Cubic Sr2TaNbO6 from first principles

This crystal was modelled from Ba2TaNbO6 (Fm-3m) by replacing Ba by Sr.

r2SCAN: meta-GGA DFT (VASP), gave the structure
PBEsol: plane-wave DFT (GPAW), relaxed for itself
SevenNet-l3i5: machine-learned potential, relaxed for itself

Computing times, on virtual CPUs of a shared AMD EPYC server
Method | k-points | One run
r2SCAN (VASP) | 7×7×7 | not given
PBEsol (GPAW) | 7×7×7 | not given
mBEEF (VASP) | 7×7×7 | not given
r2SCAN+rVV10 (VASP) | 7×7×7 | not given
HSE06 (our DFT code) | 7×7×7 | 49 s on 6 CPUs
HSEsol (our DFT code) | 7×7×7 | 49 s on 6 CPUs
SevenNet-l3i5 | n/a | under 1 s on 1 CPU
PBEsol+DMFT (w2dynamics) | 12×12×12 | not given
One run is the wall time to compute the 10-atom cell from scratch, at fixed geometry with those k-points, plus any analysis of its bands, orbitals and charges, which differs between methods. DMFT's k-points and times are for primitive cells, which can have fewer atoms, and one run covers its bands and all the iterations of its loop.

A machine-learned potential finds that this structure, once disturbed, distorts and gains at least 6 meV per atom. Optical values are for the mean permittivity over polarisations, from direct transitions, broadened by 0.1 eV or more, and lack excitons, local fields and phonons. They have a k-mesh of their own (12×12×12), which can leave them a few per cent off. Free electrons have Gaussian fillings of 0.2 eV here, and an assumed damping of 0.1 eV. In tests on transparent crystals, the index at 589 nm was typically 11% too high in PBEsol and 6% too high in r2SCAN. In tests on known metals, the reflectance of orange or red light was typically 5 points off, but up to 30 in coloured ones such as copper and gold. A good reflector's index mostly follows from the damping, and can be several times off. In tests on known crystals, the index and extinction at 193 nm were typically 0.1 off, and at times 0.6. The k-mesh alone can make changes of about 3% in the density of states, so its trend here is hardly resolved.

The crystal is cubic, Fm-3m (No. 225), with a = 8.080 Å. Its sites are O 24e (0, 0, 0.248); Nb 4b (0, 0, 1/2); Sr 8c (1/4, 1/4, 1/4); Ta 4a (0, 0, 0).

Property | Method and value
Formation energy (eV/atom) | r2SCAN gives −3.154, PBEsol gives −2.948, SevenNet-l3i5 gives −2.824
Volume per atom (Å³) | r2SCAN gives 13.19, PBEsol gives 12.99, SevenNet-l3i5 gives 13.60
Reflectance at 589 nm (%) | r2SCAN gives 42.0, PBEsol gives 5.5
Refractive index at 589 nm | r2SCAN gives 0.36, PBEsol gives 0.81
Extinction coefficient at 193 nm | r2SCAN gives 0.86, PBEsol gives 1.56

It has no band gap in r2SCAN, and the states at the Fermi level are mainly Nb d and Ta d. It has none in HSE06 or HSEsol either. In VASP, PBEsol gives a reflectance at 589 nm of 13.6% (while in GPAW it gives 5.5%), a refractive index at 589 nm of 0.68 (while in GPAW it gives 0.81) and an extinction coefficient at 193 nm of 1.69 (while in GPAW it gives 1.56). mBEEF in the program VASP disagrees on the reflectance at 589 nm, giving 57.9%. Dynamical mean-field theory (PBEsol+DMFT in w2dynamics; U = 3.1 eV and J = 0.48 eV on Nb d; a static U of 8 eV on O p) describes the paramagnet at 600 K. Such results depend on U and J, and some true Mott insulators stay metals. The paramagnet is a Fermi liquid. It has a mass enhancement of 1.2 and no large unscreened d moment.

At 0 K, PBEsol in the program VASP finds it unstable, with imaginary vibration at the zone centre (down to 81i cm⁻¹).